Computed properties of Cd2Zn5O7 (R3m)

The starting structure is that of ZnO (F-43m), with 2/7 of the Zn replaced by Cd in one ordered arrangement.

Method
Structure relaxed by PBE in a DFT program. Relaxed separately: the machine-learned potential MACE-MPA-0+D3(BJ).

Computing times, on virtual CPUs of a shared Intel Xeon (Granite Rapids) server
Method | k-points | One run
PBE | 9×9×9 | 2 min on 4 CPUs
r2SCAN | 9×9×9 | 5.2 min on 1 CPU
MACE-MPA-0+D3(BJ) | n/a | under 1 s on 1 CPU
One run is the wall time to compute the 14-atom cell from scratch, at fixed geometry with those k-points, plus any analysis of its bands, orbitals and charges, which differs between methods.

Structure
data_Cd2Zn5O7
_symmetry_space_group_name_H-M 'R3m'
_symmetry_Int_Tables_number 160
_cell_length_a 3.343
_cell_length_b 3.343
_cell_length_c 58.545
_cell_angle_alpha 90
_cell_angle_beta 90
_cell_angle_gamma 120
loop_
_atom_site_label
_atom_site_fract_x
_atom_site_fract_y
_atom_site_fract_z
O1 0 0 0.6774
O2 0 0 0.3991
O3 0 0 0.1102
O4 0 0 0.8217
O5 0 0 0.5332
O6 0 0 0.2447
O7 0 0 0.9663
Zn1 0 0 0.9999
Zn2 0 0 0.4326
Zn3 0 0 0.1441
Zn4 0 0 0.8556
Zn5 0 0 0.5672
Cd1 0 0 0.7154
Cd2 0 0 0.2827

Zn has 4 O at 1.96 to 2.03 Å; Cd has 4 O at 2.17 to 2.22 Å.

Properties
Property | PBE | MACE-MPA-0+D3(BJ)
Formation energy (eV/atom) | −1.258 | −1.416
Bulk modulus (GPa) | 114 | 118
Shear modulus (GPa) | 31 | 29

Stability
At 0 K, PBE finds no imaginary vibration at the zone centre.